Monoclinic BeCd2Se3 from first principles

BeCd2Se3 was modelled from CdSe (F-43m) by replacing 33.3% of the Cd by Mg in an ordered pattern, then replacing Mg by Be.

Method
Our DFT code relaxed the cell in r2SCAN, with our DFT code's soft PAW datasets, plane waves to 500 eV, Gaussian smearing of 0.02 eV. That geometry also served for the hybrid HSE06 (VASP). A copy was also relaxed with PBEsol (our DFT code) and the machine-learned potential PET-OMat-S.

Computing times, on virtual CPUs of a shared AMD EPYC server
Method | k-points | One run
r2SCAN (our DFT code) | 4×4×4 | 2.6 min on 1 CPU
PBEsol (our DFT code) | 4×4×4 | 91 s on 1 CPU
r2SCAN+D4 (our DFT code) | 4×4×4 | 71 s on 1 CPU
TASK (VASP) | 4×4×4 | not given
HSE06 (VASP) | 2×2×2 | not given
DD-r2SCANH (our DFT code) | 2×2×2 | 67 s on 1 CPU
PET-OMat-S | n/a | under 1 s on 1 CPU
One run is the wall time to compute the 12-atom cell from scratch, at fixed geometry with those k-points, plus any analysis of its bands, orbitals and charges, which differs between methods. One run of DD-r2SCANH (our DFT code) leaves out the run for its permittivity.

Structure
The crystal is monoclinic, Cc (No. 9), with a = 7.052 Å, b = 12.429 Å, c = 6.978 Å, β = 108.0°. Its sites are Se 4a (0.185, 0.5630, 0.342), 4a (0.247, 0.0851, 0.895), 4a (0.198, 0.2733, 0.396); Cd 4a (0.079, 0.0859, 0.499), 4a (0.087, 0.7404, 0.499); Be 4a (0.080, 0.4239, 0.494). Be has 4 Se at 2.24 to 2.31 Å; Cd has 4 Se at 2.64 to 2.66 Å.

Properties
Property | Method and value
Band gap (eV) | r2SCAN gives 1.78, HSE06 gives 2.26, PBEsol gives 1.25
Formation energy (eV/atom) | r2SCAN gives −0.791, PBEsol gives −0.620, PET-OMat-S gives −0.651
Volume per atom (Å³) | r2SCAN gives 24.23, PBEsol gives 23.65, PET-OMat-S gives 24.90
Mean static permittivity | r2SCAN gives 9.8
Bulk modulus (GPa) | PBEsol gives 59, PET-OMat-S gives 52
Harmonic-mean electron mass (m_e) | r2SCAN gives 0.149, PBEsol gives 0.117
Harmonic-mean hole mass (m_e) | r2SCAN gives 0.42, PBEsol gives 0.32
Mean electronic permittivity | r2SCAN gives 6.29

In r2SCAN the gap is direct; the valence edge is mainly Se p; the conduction edge is mainly Cd s and Se s.

Stability
At 0 K, r2SCAN finds no imaginary vibration at the zone centre.